Cd3ZnS3Te (Amm2)

Cd3ZnS3Te was built from Pb3SnS3Te (Amm2; itself made from PbS by substitution) by replacing Pb by Cd, then replacing Sn by Zn.

How was it computed?
Structure relaxed by r2SCAN in the program VASP. Also run on that structure: the hybrid HSE06 (VASP). Relaxed separately: PBEsol (VASP).

Computing times, on virtual CPUs of a shared Intel Xeon server
Method | k-points | One run
r2SCAN (VASP) | 9×6×6 | 3.2 min on 8 CPUs
PBEsol (VASP) | 9×6×6 | 3.8 min on 1 CPU
HSE06 (VASP) | 8×6×6 | 43 min on 16 CPUs
One run is the wall time to compute the 8-atom cell from scratch, at fixed geometry with those k-points, plus any analysis of its bands, orbitals and charges, which differs between methods. HSE06 (VASP) takes its exact exchange from every second k-point along each axis.

A machine-learned potential finds that this structure, once disturbed, distorts and gains at least 89 meV per atom. Spin-orbit coupling is left out of the properties listed below, though the crystal holds Te. The formation energy's elemental references include the S8 molecule. Optical values are for the mean permittivity over polarisations, from direct transitions, broadened by 0.1 eV or more, and lack excitons, local fields and phonons. They have a k-mesh of their own (14×10×10), which can leave them a few per cent off. Free electrons have Gaussian fillings of 0.2 eV here, and an assumed damping of 0.1 eV. In tests on transparent crystals, the index at 589 nm was typically 11% too high in PBEsol and 6% too high in r2SCAN. In tests on known metals, the reflectance of orange or red light was typically 5 points off, but up to 30 in coloured ones such as copper and gold. In tests on known crystals, the index and extinction at 193 nm were typically 0.1 off, and at times 0.6.

Where are the atoms?
The crystal is orthorhombic (Amm2). Its primitive cell in extended XYZ format, in Å:
8
Lattice="3.8566 0 0 0 5.6635 3.9498 0 -5.6635 3.9498" pbc="T T T"
S 0 0 5.748
S 1.928 3.044 3.886
S 1.928 -3.044 3.886
Zn 1.928 0 4.164
Te 0 0 2.254
Cd 0 -2.753 5.862
Cd 1.928 0 7.836
Cd 0 2.753 5.862

Zn has 4 S at 2.50 to 3.06 and 2 Te at 2.71 Å.

What does the calculation predict?
Band gap (eV): r2SCAN gives 0.00, HSE06 gives 0.11, PBEsol gives 0.00
Formation energy (eV/atom): r2SCAN gives −0.552, PBEsol gives −0.404
Volume per atom (Å³): r2SCAN gives 21.57, PBEsol gives 20.79
Reflectance at 589 nm (%): r2SCAN gives 30.6, PBEsol gives 32.6
Refractive index at 589 nm: r2SCAN gives 3.40, PBEsol gives 3.53
Extinction coefficient at 193 nm: r2SCAN gives 2.02, PBEsol gives 2.06

It has no band gap in r2SCAN. The machine-learned potential SevenNet-l3i5 has no result, as it relaxes the parent to another structure.